Relaxed structures: Na6S5O

In Na6S5O, one Na atom in 18 (9-fold site) was replaced by Li or Sr. All runs used one cell of 36 atoms, in which the atoms and the lattice relaxed.

Li substituting for Na (9-fold site) in Na6S5O (P3), 1 in 18, relaxed in PBEsol (VASP):
36
Lattice="-3.7058 6.3689 5.2072 -3.753 -6.546 5.3879 7.4272 -0.0489 5.2759" pbc="T T T"
S -0.022 -0.054 1.39
S -0.019 -0.038 3.531
Na -1.514 -2.032 5.221
Na 2.419 -0.332 5.154
Na -1.01 2.13 5.156
S -3.779 1.759 6.091
S 3.7 2.005 6.136
S -0.039 -4.426 6.225
S 0.013 -0.129 6.728
S 3.724 -2.254 6.847
S -0.014 4.205 6.767
S -3.762 -2.214 6.939
Na -2.614 3.976 7.648
Na -2.346 -4.423 7.846
Na 4.797 0.063 7.81
Na 1.407 2.064 7.783
Na 1.19 -2.389 7.862
Na -2.522 0.036 7.861
S 0.035 -0.078 8.875
S -3.75 2.098 9.313
S 3.743 2.17 9.306
S -0.021 -4.38 9.403
O 0.002 4.134 10.34
O -3.73 -2.331 10.438
Na -1.033 2.077 10.44
Na 2.281 4.335 10.359
Na 2.649 -4.294 10.537
Na -1.431 -2.171 10.504
O 3.532 -2.081 10.51
Na -5.019 -0.414 10.459
Li 2.481 -0.504 10.817
S 0.068 -0.235 11.956
Na -2.569 -0.03 13.039
Na 1.412 1.971 12.971
Na 1.128 -2.492 13.122
S -0.005 -0.127 14.099

Sr substituting for Na (9-fold site) in Na6S5O (P3), 1 in 18, spin-polarized, relaxed in PBEsol (VASP):
36
Lattice="-3.7175 6.4274 5.2113 -3.7307 -6.5482 5.3483 7.5261 -0.0492 5.3342" pbc="T T T"
S 0.02 -0.025 1.246
S 0.028 0.008 3.637
Na -1.342 -2.08 5.039
Na -0.982 2.206 5.143
Na 2.476 -0.276 5.169
O -3.596 -2.418 5.296
O 0.032 4.262 5.258
O 3.703 -2.107 5.833
S -3.774 2.041 6.099
S 3.782 2.097 6.121
S 0.032 -4.467 6.155
S 0.017 -0.076 6.505
S -3.745 -2.215 6.993
S 0.031 4.275 6.973
S 3.742 -2.182 7.545
Na 1.405 2 7.631
Na -2.632 4.172 7.644
Na 0.987 -2.356 7.651
Na 5.107 0.205 7.685
Na -2.31 -4.482 7.764
Na -2.413 0.117 7.758
S 0.03 -0.063 8.967
S 0.045 -4.385 9.349
S -3.621 2.113 9.253
S 3.719 2.084 9.315
Sr 2.613 -0.501 10.281
Na 2.77 -4.435 10.434
Na -4.981 -0.389 10.446
Na -1.412 -2.11 10.47
Na -0.92 2.22 10.532
Na 2.257 4.393 10.506
S 0.111 -0.121 11.826
Na -2.389 0.065 12.992
Na 1.102 -2.43 13.089
Na 1.468 1.926 13.173
S 0.086 -0.212 14.258
